TlNbO3 (R3m)

This crystal was derived from TlIO3 (R3m) by replacing I by Nb.

How was it computed?
Structure relaxed by HSE06 in our DFT code. Also run on that structure: RPA@r2SCAN (VASP). Relaxed separately: r2SCAN (our DFT code) and the machine-learned potential MACE-MPA-0.

Computing times, on virtual CPUs of a shared AMD EPYC server
Method | k-points | One run
HSE06 (our DFT code) | 6×6×6 | 33 s on 2 CPUs
r2SCAN (our DFT code) | 6×6×6 | 24 s on 1 CPU
r2SCAN+D3(BJ) (our DFT code) | 6×6×6 | 11 s on 1 CPU
TASK (GPAW) | 6×6×6 | not given
HSE12 (our DFT code) | 4×4×4 | 29 s on 1 CPU
RPA@r2SCAN (VASP) | n/a | not given
MACE-MPA-0 | n/a | under 1 s on 1 CPU
One run is the wall time to compute the 5-atom cell from scratch, at fixed geometry with those k-points, plus any analysis of its bands, orbitals and charges, which differs between methods. Semilocal runs correct the energies, forces and stresses of HSE12 (our DFT code) for a coarse k-mesh, and a single run's time leaves them out. The RPA's time for a cell covers about twenty starts of its program, on the primitive cell and several k-meshes, which count as one run.

Spin-orbit coupling is left out of the properties listed below, though the crystal holds Tl. The RPA's numerical error is about 5 meV per atom in a crystal with a clear gap and 15 in one without, or at times three times that, so it doesn't resolve smaller differences.

Where are the atoms?
The crystal is trigonal (R3m). Its primitive cell in fractional coordinates:
a, b, c = 4.112, 4.112, 4.112 Å; α, β, γ = 89.64°, 89.64°, 89.64°
O 0.5512 0.5512 0.0644
O 0.5512 0.0644 0.5512
O 0.0644 0.5512 0.5512
Nb 0.5129 0.5129 0.5129
Tl 0.0265 0.0265 0.0265

Nb has 6 O at 1.86 to 2.28 Å.

What is known of its stability?
At 0 K, HSE06 finds no imaginary vibration at the zone centre, though PBEsol in our DFT code finds almost no stiffness against one strain.

What does the calculation predict?
Property | Method and value
Band gap (eV) | HSE06 gives 2.60, r2SCAN gives 1.77
Formation energy (eV/atom) | HSE06 gives −2.077, r2SCAN gives −2.263, RPA@r2SCAN gives −2.201, MACE-MPA-0 gives −2.143
Volume per atom (Å³) | HSE06 gives 13.90, r2SCAN gives 13.86, MACE-MPA-0 gives 14.37
Harmonic-mean electron mass (m_e) | r2SCAN gives 1.136
Harmonic-mean hole mass (m_e) | r2SCAN gives 0.53
Highest TO phonon at Γ (cm⁻¹) | HSE06 gives 647, r2SCAN gives 609, MACE-MPA-0 gives 572

In HSE06 the gap is indirect.